Relaxed structures: In5As2Sb3

In In5As2Sb3, one Sb atom in 9 (site 2 of 3) was replaced by Si, Se or Sn. All runs used one cell of 30 atoms, in which the atoms and the lattice relaxed.

In5As2Sb3 (Cm), relaxed in r2SCAN+rVV10:
{"group": "Cm", "cell": {"a": 14.911, "b": 4.482, "c": 11.006, "beta": 119.55}, "sites": [["As", "2a", 0.3022, 0.5, 0.9577], ["As", "2a", 0.3969, 0, 0.3406], ["In", "2a", 0.0916, 0.5, 0.4011], ["In", "2a", 0.2107, 0, 0.819], ["In", "2a", 0.3059, 0.5, 0.201], ["In", "2a", 0.3989, 0, 0.5818], ["In", "2a", 0.4911, 0.5, 0.995], ["Sb", "2a", 0.0008, 0, 0.7459], ["Sb", "2a", 0.1004, 0.5, 0.1514], ["Sb", "2a", 0.2013, 0, 0.5566]]}

In5As2Sb3 (Cm), relaxed in HSE06:
{"group": "Cm", "cell": {"a": 14.914, "b": 4.512, "c": 11.004, "beta": 119.61}, "sites": [["As", "2a", 0.3019, 0.5, 0.9566], ["As", "2a", 0.3968, 0, 0.3407], ["In", "2a", 0.0924, 0.5, 0.4021], ["In", "2a", 0.2101, 0, 0.8178], ["In", "2a", 0.3057, 0.5, 0.2008], ["In", "2a", 0.3998, 0, 0.5837], ["In", "2a", 0.4923, 0.5, 0.9966], ["Sb", "2a", 0.0004, 0, 0.7455], ["Sb", "2a", 0.0999, 0.5, 0.1509], ["Sb", "2a", 0.2009, 0, 0.5554]]}

Si substituting for Sb (site 2 of 3) in In5As2Sb3 (Cm), 1 in 9, relaxed in r2SCAN:
30
Lattice="7.433 -6.7021 0.0042 7.433 6.7021 0.0042 -5.4004 0 9.5613" pbc="T T T"
In 7.555 -2.234 0.053
As 10.175 -2.234 0.379
As 2.677 0.002 0.4
As 10.11 2.233 0.404
In 3.322 -2.234 1.716
In 10.743 -0.006 1.742
In 3.31 2.24 1.738
Sb 6.058 -2.234 2.444
Sb 13.494 0.004 2.39
Sb 6.061 2.23 2.385
In 6.694 -4.491 4.009
In 6.694 0.023 4.009
In 6.624 4.468 3.99
Sb 2.02 -2.234 4.232
Sb 9.499 -0.028 4.279
Sb 2.066 2.262 4.275
In 2.84 -4.458 5.742
In 2.84 -0.011 5.742
In 2.717 4.468 5.927
As 5.425 -4.446 6.326
As 5.425 -0.022 6.326
As 5.358 4.468 6.309
In -1.429 -0.006 7.636
In 6.004 2.24 7.64
In 6.218 -2.234 7.674
Sb 1.365 -4.494 8.137
Sb 1.365 0.026 8.137
Si 1.356 4.468 8.123
In 2.091 2.404 9.498
In 2.091 6.532 9.498

Si substituting for Sb (site 2 of 3) in In5As2Sb3 (Cm), 1 in 9, relaxed in PBEsol:
30
Lattice="7.4126 -6.6845 0.0028 7.4126 6.6845 0.0028 -5.3874 0 9.5058" pbc="T T T"
In 7.53 -2.228 0.055
As 10.142 -2.228 0.373
As 2.668 0.002 0.401
As 10.081 2.226 0.403
In 3.311 -2.228 1.702
In 10.714 -0.009 1.727
In 3.302 2.237 1.724
Sb 6.036 -2.228 2.431
Sb 13.455 0.004 2.368
Sb 6.043 2.224 2.366
In 6.681 -4.476 3.983
In 6.681 0.019 3.983
In 6.607 4.456 3.959
Sb 2.009 -2.228 4.204
Sb 9.473 -0.031 4.259
Sb 2.061 2.259 4.256
In 2.83 -4.442 5.707
In 2.83 -0.014 5.707
In 2.722 4.456 5.899
As 5.406 -4.435 6.288
As 5.406 -0.021 6.288
As 5.345 4.456 6.274
In 6.194 -2.228 7.62
In -1.425 -0.001 7.59
In 5.988 2.229 7.593
Sb 1.357 -4.483 8.091
Sb 1.357 0.026 8.091
Si 1.34 4.456 8.08
In 2.091 2.392 9.437
In 2.091 6.521 9.437

Si substituting for Sb (site 2 of 3) in In5As2Sb3 (Cm), 1 in 9, relaxed in r2SCAN+rVV10:
30
Lattice="7.3974 -6.6689 0.0032 7.3974 6.6689 0.0032 -5.3757 0 9.5147" pbc="T T T"
In 7.517 -2.223 0.056
As 10.126 -2.223 0.373
As 2.665 0.002 0.397
As 10.062 2.221 0.4
In 3.307 -2.223 1.704
In 10.692 -0.007 1.729
In 3.294 2.23 1.725
Sb 6.027 -2.223 2.436
Sb 13.43 0.006 2.376
Sb 6.032 2.217 2.373
In 6.663 -4.469 3.993
In 6.663 0.023 3.993
In 6.588 4.446 3.97
Sb 2.006 -2.223 4.206
Sb 9.456 -0.029 4.254
Sb 2.058 2.252 4.251
In 2.825 -4.434 5.711
In 2.825 -0.012 5.711
In 2.705 4.446 5.898
As 5.396 -4.423 6.298
As 5.396 -0.023 6.298
As 5.331 4.446 6.279
In 6.187 -2.223 7.634
In -1.422 -0.005 7.598
In 5.975 2.228 7.601
Sb 1.357 -4.472 8.097
Sb 1.357 0.026 8.097
Si 1.346 4.446 8.082
In 2.081 2.392 9.452
In 2.081 6.499 9.452

Si substituting for Sb (site 2 of 3) in In5As2Sb3 (Cm), 1 in 9, relaxed in HSE06:
30
Lattice="7.4348 -6.6884 0.008 7.4348 6.6884 0.008 -5.3968 0 9.5793" pbc="T T T"
In 7.557 -2.229 0.054
As 10.176 -2.229 0.388
As 2.678 0.001 0.405
As 10.113 2.228 0.413
In 3.325 -2.229 1.728
In 10.747 -0.007 1.758
In 3.312 2.236 1.75
Sb 6.062 -2.229 2.446
Sb 13.498 0.002 2.4
Sb 6.063 2.227 2.392
In 6.697 -4.481 4.017
In 6.697 0.022 4.017
In 6.632 4.459 4.002
Sb 2.023 -2.229 4.244
Sb 9.5 -0.028 4.294
Sb 2.065 2.257 4.286
In 2.844 -4.45 5.757
In 2.844 -0.009 5.757
In 2.725 4.459 5.939
As 5.429 -4.439 6.336
As 5.429 -0.02 6.336
As 5.365 4.459 6.323
In 6.219 -2.229 7.694
In -1.425 -0.005 7.656
In 6.01 2.235 7.664
Si 1.358 4.459 8.137
Sb 1.368 -4.485 8.151
Sb 1.368 0.026 8.151
In 2.098 2.397 9.523
In 2.098 6.521 9.523

Se substituting for Sb (site 2 of 3) in In5As2Sb3 (Cm), 1 in 9, relaxed in r2SCAN:
30
Lattice="7.4622 -6.7845 0 7.4622 6.7845 0 -5.427 0 9.5912" pbc="T T T"
In 7.58 -2.261 0.024
In 0.082 -0.028 0.023
In 7.544 2.29 0.023
As 10.214 -2.261 0.408
As 2.702 -0.021 0.413
As 10.164 2.283 0.413
In 3.338 -2.261 1.748
In 10.76 0.003 1.742
In 3.298 2.258 1.742
Sb 6.091 -2.261 2.428
Sb 13.51 -0.03 2.424
Sb 6.048 2.291 2.424
In 6.713 -4.537 3.961
In 6.713 0.014 3.961
In 6.664 4.523 4.029
Sb 2.037 -2.261 4.268
Sb 9.52 0.016 4.301
Sb 2.057 2.245 4.301
In 2.878 -4.495 5.748
In 2.878 -0.028 5.748
In 2.818 4.523 5.763
As 5.48 -4.527 6.314
As 5.48 0.004 6.314
As 5.397 4.523 6.368
In 6.034 -2.261 7.643
In -1.443 0.004 7.671
In 6.019 2.258 7.672
Sb 1.365 -4.54 8.132
Sb 1.365 0.017 8.132
Se 1.365 4.523 8.148

Se substituting for Sb (site 2 of 3) in In5As2Sb3 (Cm), 1 in 9, relaxed in PBEsol:
30
Lattice="7.4204 -6.753 -0.0001 7.4204 6.753 -0.0001 -5.3968 0 9.5405" pbc="T T T"
In 7.538 -2.251 0.021
In 0.078 -0.032 0.019
In 7.499 2.283 0.019
As 10.159 -2.251 0.406
As 2.688 -0.021 0.415
As 10.109 2.272 0.415
In 3.322 -2.251 1.74
In 10.696 0.003 1.734
In 3.276 2.248 1.734
Sb 6.061 -2.251 2.416
Sb 13.432 -0.031 2.41
Sb 6.012 2.282 2.41
In 6.677 -4.519 3.936
In 6.677 0.017 3.936
In 6.618 4.502 4.01
Sb 2.019 -2.251 4.242
Sb 9.468 0.02 4.28
Sb 2.048 2.231 4.28
In 2.865 -4.469 5.716
In 2.865 -0.033 5.716
In 2.796 4.502 5.734
As 5.453 -4.506 6.28
As 5.453 0.004 6.28
As 5.365 4.502 6.342
In 6.009 -2.251 7.602
In -1.434 0.005 7.632
In 5.986 2.246 7.632
Sb 1.357 -4.518 8.087
Sb 1.357 0.016 8.087
Se 1.355 4.502 8.104

Se substituting for Sb (site 2 of 3) in In5As2Sb3 (Cm), 1 in 9, relaxed in r2SCAN+rVV10:
30
Lattice="7.4236 -6.7525 -0.0011 7.4236 6.7525 -0.0011 -5.4003 0 9.5417" pbc="T T T"
In 7.543 -2.251 0.023
In 0.079 -0.031 0.023
In 7.503 2.282 0.022
As 10.164 -2.251 0.402
As 2.687 -0.022 0.411
As 10.111 2.273 0.41
In 3.322 -2.251 1.736
In 10.7 0.004 1.728
In 3.276 2.247 1.729
Sb 6.061 -2.251 2.416
Sb 13.436 -0.032 2.409
Sb 6.012 2.282 2.41
In 6.678 -4.519 3.939
In 6.678 0.017 3.939
In 6.624 4.502 4.013
Sb 2.024 -2.251 4.242
Sb 9.471 0.018 4.277
Sb 2.047 2.233 4.278
In 2.867 -4.471 5.717
In 2.867 -0.03 5.717
In 2.799 4.502 5.733
As 5.455 -4.505 6.283
As 5.455 0.003 6.283
As 5.364 4.502 6.341
In 6.009 -2.251 7.602
In -1.435 0.004 7.632
In 5.988 2.247 7.631
Sb 1.357 -4.52 8.088
Sb 1.357 0.018 8.088
Se 1.354 4.502 8.104

Se substituting for Sb (site 2 of 3) in In5As2Sb3 (Cm), 1 in 9, relaxed in HSE06:
30
Lattice="7.4738 -6.7621 0.0029 7.4738 6.7621 0.0029 -5.4318 0 9.5962" pbc="T T T"
In 7.593 -2.254 0.036
In 0.091 -0.028 0.023
In 7.565 2.282 0.026
As 10.225 -2.254 0.415
As 2.71 -0.019 0.413
As 10.184 2.273 0.416
In 3.343 -2.254 1.758
In 10.782 0 1.761
In 3.308 2.254 1.758
Sb 6.094 -2.254 2.431
Sb 13.534 -0.032 2.422
Sb 6.061 2.286 2.419
In 6.724 -4.525 3.963
In 6.724 0.017 3.963
In 6.694 4.508 4.027
Sb 2.048 -2.254 4.277
Sb 9.526 0.008 4.31
Sb 2.053 2.246 4.307
In 2.878 -4.489 5.757
In 2.878 -0.019 5.757
In 2.828 4.508 5.779
As 5.479 -4.517 6.31
As 5.479 0.009 6.31
As 5.41 4.508 6.359
In 6.052 -2.254 7.653
In -1.441 0.002 7.673
In 6.032 2.252 7.676
Sb 1.365 -4.523 8.14
Sb 1.365 0.015 8.14
Se 1.377 4.508 8.158

Sn substituting for Sb (site 2 of 3) in In5As2Sb3 (Cm), 1 in 9, relaxed in r2SCAN:
30
Lattice="7.4808 -6.7386 0.007 7.4808 6.7386 0.007 -5.4316 0 9.611" pbc="T T T"
In 0.111 -0.046 0.031
In 7.592 2.292 0.039
In 7.576 -2.246 0.064
As 10.197 -2.246 0.413
As 2.74 0.01 0.411
As 10.22 2.236 0.418
In 3.343 -2.246 1.733
In 3.359 2.255 1.743
In 10.839 -0.009 1.75
Sb 6.105 -6.726 2.449
Sb 6.105 2.234 2.449
Sb 6.081 -2.246 2.461
In 6.718 -4.49 4.045
In 6.718 -0.002 4.045
In 6.731 4.492 4.006
Sb 2.07 -2.246 4.265
Sb 9.542 -0.02 4.264
Sb 2.062 2.266 4.257
In 2.835 -4.509 5.756
In 2.835 0.016 5.756
In 2.836 4.492 5.814
As 5.449 4.492 6.322
As 5.417 -4.49 6.352
As 5.417 -0.002 6.352
In 6.088 -2.246 7.699
In -1.436 -0.004 7.669
In 6.045 2.25 7.676
Sb 1.372 -4.501 8.172
Sb 1.372 0.008 8.172
Sn 1.356 4.492 8.158

Sn substituting for Sb (site 2 of 3) in In5As2Sb3 (Cm), 1 in 9, relaxed in PBEsol:
30
Lattice="7.461 -6.7227 0.0043 7.461 6.7227 0.0043 -5.4206 0 9.5523" pbc="T T T"
In 0.118 -0.033 0.024
In 7.579 2.274 0.028
In 7.553 -2.241 0.067
As 10.167 -2.241 0.409
As 2.731 0.013 0.411
As 10.192 2.228 0.416
In 3.328 -2.241 1.715
In 10.81 -0.013 1.737
In 3.349 2.253 1.732
Sb 6.087 -6.712 2.425
Sb 6.056 -2.241 2.443
Sb 6.087 2.231 2.425
In 6.702 -4.477 4.014
In 6.702 -0.005 4.014
In 6.716 4.482 3.972
Sb 2.062 -2.241 4.235
Sb 9.514 -0.023 4.245
Sb 2.053 2.264 4.24
In 2.826 -4.493 5.719
In 2.826 0.012 5.719
In 2.844 4.482 5.781
As 5.4 -4.481 6.31
As 5.4 -0.001 6.31
As 5.439 4.482 6.284
In 6.061 -2.241 7.643
In -1.434 0.001 7.62
In 6.027 2.24 7.625
Sb 1.361 -4.486 8.12
Sb 1.361 0.004 8.12
Sn 1.34 4.482 8.113

Sn substituting for Sb (site 2 of 3) in In5As2Sb3 (Cm), 1 in 9, relaxed in r2SCAN+rVV10:
30
Lattice="7.4433 -6.7043 0.0063 7.4433 6.7043 0.0063 -5.4052 0 9.5633" pbc="T T T"
In 0.11 -0.047 0.033
In 7.554 2.281 0.04
In 7.536 -2.235 0.065
As 10.146 -2.235 0.408
As 2.727 0.011 0.407
As 10.17 2.224 0.414
In 3.326 -2.235 1.72
In 10.786 -0.009 1.736
In 3.342 2.244 1.73
Sb 6.074 -6.69 2.438
Sb 6.074 2.221 2.438
Sb 6.049 -2.235 2.451
In 6.683 -4.467 4.03
In 6.683 -0.003 4.03
In 6.697 4.47 3.987
Sb 2.06 -2.235 4.239
Sb 9.495 -0.021 4.237
Sb 2.052 2.255 4.231
In 2.819 -4.486 5.726
In 2.819 0.016 5.726
In 2.823 4.47 5.783
As 5.388 -4.467 6.325
As 5.388 -0.003 6.325
As 5.422 4.47 6.291
In -1.43 -0.004 7.63
In 6.014 2.239 7.637
In 6.058 -2.235 7.66
Sb 1.362 -4.479 8.131
Sb 1.362 0.009 8.131
Sn 1.35 4.47 8.115

Sn substituting for Sb (site 2 of 3) in In5As2Sb3 (Cm), 1 in 9, relaxed in HSE06:
30
Lattice="7.5033 -6.7066 0.0164 7.5033 6.7066 0.0164 -5.4359 0 9.625" pbc="T T T"
In 0.125 -0.044 0.046
In 7.601 -2.236 0.074
In 7.628 2.28 0.063
As 10.221 -2.236 0.424
As 2.748 0.01 0.421
As 10.251 2.226 0.437
In 3.362 -2.236 1.757
In 10.876 -0.013 1.777
In 3.372 2.248 1.761
Sb 6.118 -6.699 2.455
Sb 6.1 -2.236 2.464
Sb 6.118 2.228 2.455
In 6.761 4.471 4.027
In 6.75 -4.469 4.056
In 6.75 -0.003 4.056
Sb 2.072 -2.236 4.279
Sb 9.571 -0.02 4.289
Sb 2.068 2.256 4.273
In 2.856 -4.486 5.774
In 2.856 0.015 5.774
In 2.869 4.471 5.826
As 5.475 4.471 6.343
As 5.438 -4.471 6.361
As 5.438 0 6.361
In 6.11 -2.236 7.72
In -1.431 0.001 7.69
In 6.072 2.234 7.706
Sb 1.378 -4.487 8.182
Sb 1.378 0.016 8.182
Sn 1.358 4.471 8.161
